Relaxed structures: NbW3S6Se2

One point defect at a time was put into NbW3S6Se2: S vacancy (site 1 of 3); Se-on-W antisite (site 2 of 2); W interstitial. The perfect cell has 36 atoms. Its lattice was held, and the atoms relaxed.

NbW3S6Se2 (P-6m2), relaxed in rVV10:
{"group": "P-6m2", "cell": {"a": 3.277, "c": 25.204}, "sites": [["Nb", "1d", "1/3", "2/3", 0.5], ["S", "2h", "1/3", "2/3", 0.1827], ["S", "2h", "1/3", "2/3", 0.3067], ["S", "2i", "2/3", "1/3", 0.062], ["Se", "2i", "2/3", "1/3", 0.4294], ["W", "1c", "1/3", "2/3", 0], ["W", "2i", "2/3", "1/3", 0.2447]]}

A neutral S vacancy (site 1 of 3) in NbW3S6Se2 (P-6m2), 36-atom cell, relaxed in r2SCAN+rVV10:
{"group": "P31m", "cell": {"a": 5.601, "c": 25.233}, "sites": [["Nb", "3c", 0, 0.3333, 0.5003], ["S", "1a", 0, 0, 0.0591], ["S", "2b", "1/3", "2/3", 0.0604], ["S", "2b", "1/3", "2/3", 0.9385], ["S", "3c", 0, 0.333, 0.8162], ["S", "3c", 0, 0.3332, 0.1843], ["S", "3c", 0, 0.3334, 0.3065], ["S", "3c", 0, 0.3334, 0.694], ["Se", "1a", 0, 0, 0.431], ["Se", "1a", 0, 0, 0.5695], ["Se", "2b", "1/3", "2/3", 0.431], ["Se", "2b", "1/3", "2/3", 0.5695], ["W", "1a", 0, 0, 0.2454], ["W", "1a", 0, 0, 0.7551], ["W", "2b", "1/3", "2/3", 0.2454], ["W", "2b", "1/3", "2/3", 0.7551], ["W", "3c", 0, 0.3306, 0.9993]]}

A neutral S vacancy (site 1 of 3) in NbW3S6Se2 (P-6m2), 36-atom cell, relaxed in rVV10:
{"group": "P31m", "cell": {"a": 5.675, "c": 25.204}, "sites": [["Nb", "3c", 0, 0.6667, 0.4997], ["S", "1a", 0, 0, 0.9401], ["S", "2b", "1/3", "2/3", 0.0626], ["S", "2b", "1/3", "2/3", 0.9389], ["S", "3c", 0, 0.6666, 0.6935], ["S", "3c", 0, 0.6666, 0.3059], ["S", "3c", 0, 0.6669, 0.8176], ["S", "3c", 0, 0.6671, 0.1819], ["Se", "1a", 0, 0, 0.429], ["Se", "1a", 0, 0, 0.5703], ["Se", "2b", "1/3", "2/3", 0.429], ["Se", "2b", "1/3", "2/3", 0.5703], ["W", "1a", 0, 0, 0.244], ["W", "1a", 0, 0, 0.7555], ["W", "2b", "1/3", "2/3", 0.2439], ["W", "2b", "1/3", "2/3", 0.7556], ["W", "3c", 0, 0.6696, 0.001]]}

A neutral Se-on-W antisite (site 2 of 2) in NbW3S6Se2 (P-6m2), 36-atom cell, relaxed in r2SCAN+rVV10:
{"group": "Amm2", "cell": {"a": 25.233, "b": 9.701, "c": 5.601}, "sites": [["Nb", "2b", 0.5, 0, 0.6701], ["Nb", "4e", 0.5, 0.1661, 0.1718], ["S", "4c", 0.062, 0, 0.0216], ["S", "4c", 0.1839, 0, 0.6714], ["S", "4c", 0.3062, 0, 0.6714], ["S", "8f", 0.0626, 0.1839, 0.4995], ["S", "8f", 0.184, 0.1666, 0.1714], ["S", "8f", 0.3062, 0.1667, 0.1714], ["Se", "2a", 0, 0, 0.5631], ["Se", "4c", 0.4308, 0, 0.0043], ["Se", "8f", 0.4308, 0.1668, 0.5047], ["W", "4c", 0.2451, 0, 0.0047], ["W", "4d", 0, 0.1607, 0.1723], ["W", "8f", 0.2451, 0.1667, 0.5048]]}

A neutral Se-on-W antisite (site 2 of 2) in NbW3S6Se2 (P-6m2), 36-atom cell, relaxed in rVV10:
{"group": "Amm2", "cell": {"a": 25.204, "b": 9.83, "c": 5.675}, "sites": [["Nb", "2b", 0.5, 0, 0.3296], ["Nb", "4e", 0.5, 0.1666, 0.8295], ["S", "4c", 0.0631, 0, 0.9764], ["S", "4c", 0.1824, 0, 0.3287], ["S", "4c", 0.3065, 0, 0.3288], ["S", "8f", 0.0638, 0.1847, 0.5001], ["S", "8f", 0.1826, 0.1665, 0.8288], ["S", "8f", 0.3066, 0.1667, 0.8288], ["Se", "2a", 0, 0, 0.434], ["Se", "4c", 0.4294, 0, 0.9962], ["Se", "8f", 0.4294, 0.1667, 0.4962], ["W", "4c", 0.2445, 0, 0.9955], ["W", "4d", 0, 0.1606, 0.8268], ["W", "8f", 0.2445, 0.1666, 0.4954]]}

A neutral W interstitial in NbW3S6Se2 (P-6m2), 36-atom cell, relaxed in r2SCAN+rVV10:
{"group": "P31m", "cell": {"a": 5.601, "c": 25.233}, "sites": [["Nb", "1a", 0, 0, 0.5032], ["Nb", "2b", "1/3", "2/3", 0.5026], ["S", "1a", 0, 0, 0.1856], ["S", "1a", 0, 0, 0.3078], ["S", "2b", "1/3", "2/3", 0.1856], ["S", "2b", "1/3", "2/3", 0.3078], ["S", "3c", 0, 0.3332, 0.8167], ["S", "3c", 0, 0.3334, 0.6937], ["S", "3c", 0, 0.6666, 0.9405], ["S", "3c", 0, 0.6667, 0.0626], ["Se", "3c", 0, 0.6581, 0.5728], ["Se", "3c", 0, 0.668, 0.4332], ["W", "1a", 0, 0, 0.0015], ["W", "1a", 0, 0, 0.6346], ["W", "1a", 0, 0, 0.7563], ["W", "2b", "1/3", "2/3", 0.0015], ["W", "2b", "1/3", "2/3", 0.7556], ["W", "3c", 0, 0.6667, 0.2466]]}

A neutral W interstitial in NbW3S6Se2 (P-6m2), 36-atom cell, relaxed in rVV10:
{"group": "P31m", "cell": {"a": 5.675, "c": 25.204}, "sites": [["Nb", "1a", 0, 0, 0.4981], ["Nb", "2b", "1/3", "2/3", 0.4991], ["S", "1a", 0, 0, 0.6925], ["S", "1a", 0, 0, 0.8165], ["S", "2b", "1/3", "2/3", 0.6925], ["S", "2b", "1/3", "2/3", 0.8165], ["S", "3c", 0, 0.3333, 0.9365], ["S", "3c", 0, 0.3334, 0.0604], ["S", "3c", 0, 0.6646, 0.3049], ["S", "3c", 0, 0.6677, 0.1797], ["Se", "3c", 0, 0.3315, 0.5697], ["Se", "3c", 0, 0.343, 0.4272], ["W", "1a", 0, 0, 0.2413], ["W", "1a", 0, 0, 0.3644], ["W", "1a", 0, 0, 0.9985], ["W", "2b", "1/3", "2/3", 0.2415], ["W", "2b", "1/3", "2/3", 0.9985], ["W", "3c", 0, 0.3333, 0.7545]]}
